Computed properties of HfSn2GeO8 (Pmmm)

The starting structure is that of SnO2 (P4_2/mnm), with 1/4 of the Sn replaced by Ge and 1/4 of the Sn replaced by Hf in one ordered arrangement.

We optimised the atoms and lattice with plane-wave PBEsol in ABINIT, keeping the symmetry. We then ran the hybrid PBE0@PBE (GPAW) on the result. For comparison we relaxed it with the machine-learned potential MACE-MPA-0.

Computing times, on virtual CPUs of a shared server
Method | k-points | One run
PBEsol (ABINIT) | 9×4×4 | 3.7 min on 16 CPUs
r2SCAN (VASP) | 9×4×4 | not given
PBE0@PBE (GPAW) | 5×2×2 | not given
MACE-MPA-0 | n/a | under 1 s on 1 CPU
One run is the wall time to compute the 12-atom cell from scratch, at fixed geometry with those k-points, plus any analysis of its bands, orbitals and charges, which differs between methods.

data_HfSn2GeO8
_symmetry_space_group_name_H-M 'Pmmm'
_symmetry_Int_Tables_number 47
_cell_length_a 3.134
_cell_length_b 6.662
_cell_length_c 6.692
_cell_angle_alpha 90
_cell_angle_beta 90
_cell_angle_gamma 90
loop_
_atom_site_label
_atom_site_fract_x
_atom_site_fract_y
_atom_site_fract_z
O1 0.5 0.3053 0.5
O2 0 0 0.3045
O3 0.5 0.2074 0
O4 0 0.5 0.1815
Ge1 0.5 0.5 0
Sn1 0 0 0
Sn2 0 0.5 0.5
Hf1 0.5 0 0.5

Hf has 6 O at 2.03 to 2.04 Å; Sn has 6 O at 2.03 to 2.13 Å; Ge has 6 O at 1.95 to 1.98 Å.

Band gap (eV): PBEsol gives 1.21, PBE0@PBE gives 3.76
Formation energy (eV/atom): PBEsol gives −2.122, MACE-MPA-0 gives −2.227
Volume per atom (Å³): PBEsol gives 11.64, MACE-MPA-0 gives 11.97
Bulk modulus (GPa): MACE-MPA-0 gives 187

In PBEsol the gap is direct; the valence edge is mainly O p; the conduction edge is mainly Sn s, O s and Ge s.

At 0 K, PBEsol in the program VASP finds no imaginary vibration at the zone centre.